Relaxed structures: PtPd2NiGe4

The amount of As in PtPd2NiGe4 was varied, by putting it in place of one Ge atom (next to 2 Ni, 3 Pd and 1 Pt) in cells of 32, 16 and 8 atoms. In each cell the atoms and the lattice relaxed.

As substituting for Ge (next to 2 Ni, 3 Pd and 1 Pt) in PtPd2NiGe4 (Pm), 6.25% As, relaxed in PBE:
32
Lattice="-5.7 0 -6.1888 5.7082 0 -6.1918 5.7041 -7.2655 -0.0015" pbc="T T T"
Pd 2.812 -5.457 -10.497
Pd 2.815 -1.838 -10.494
Ge 1.01 -3.634 -9.88
Ge 1.021 0 -9.882
Ge 4.665 -5.447 -8.838
Ge -1.039 -1.819 -8.836
Ge 4.66 -1.818 -8.813
Pt 2.851 -3.644 -8.106
Pt -2.856 0 -8.092
Pt 2.855 0 -8.108
Pd 5.731 -3.638 -7.351
Pd 0.044 0 -7.372
Pd 0.027 -3.628 -7.349
Ge 1.763 -5.438 -6.662
Ge 7.483 -5.444 -6.666
Ge 1.779 -1.822 -6.664
Ge -1.688 -3.645 -5.61
Ge 4.016 -3.621 -5.611
As -1.652 0 -5.61
Ge 4.003 0 -5.619
Ni -0.01 -5.456 -4.983
Ni 5.689 -5.46 -4.976
Ni -0.015 -1.806 -4.975
Ni 5.694 -1.81 -4.985
Pd 2.811 -5.428 -4.304
Pd 2.808 -1.809 -4.307
Ge 1.006 -3.632 -3.69
Ge 1.009 0 -3.667
Ge 4.656 -5.448 -2.623
Pt 2.847 -3.622 -1.916
Pd 0.029 0 -1.146
Ge 1.758 -1.828 -0.471

As substituting for Ge (next to 2 Ni, 3 Pd and 1 Pt) in PtPd2NiGe4 (Pm), 12.5% As, relaxed in PBE:
16
Lattice="-5.7006 -3.6398 0.0014 5.7006 -3.6398 -0.0014 -0.004 -3.6398 6.2047" pbc="T T T"
As -1.643 -3.64 0.585
Ge 4.007 -3.64 0.581
Ni -0.016 -5.454 1.22
Ni -0.016 -1.826 1.22
Pd -2.908 -5.466 1.89
Pd 2.793 -5.453 1.888
Ge 0.995 -7.28 2.512
Ge 1.017 -3.64 2.517
Ge -1.053 -5.457 3.562
Ge 4.648 -5.463 3.56
Pt -2.867 -7.28 4.294
Pt 2.842 -7.28 4.286
Pd 0.037 -7.28 5.02
Pd 0.018 -3.64 5.042
Ge 1.758 -9.095 5.73
Ge 1.758 -5.464 5.73

As substituting for Ge (next to 2 Ni, 3 Pd and 1 Pt) in PtPd2NiGe4 (Pm), 25% As, relaxed in PBE:
8
Lattice="0 -3.6707 0 -5.6752 0 0.0081 0.0111 0 -6.2234" pbc="T T T"
As -1.609 0 -5.617
Ni -0.011 -1.835 -4.991
Pd -2.914 -1.835 -4.326
Ge -4.661 0 -3.698
Ge -1.053 -1.835 -2.65
Pt -2.846 0 -1.908
Pd -5.64 0 -1.193
Ge -3.923 -1.835 -0.479
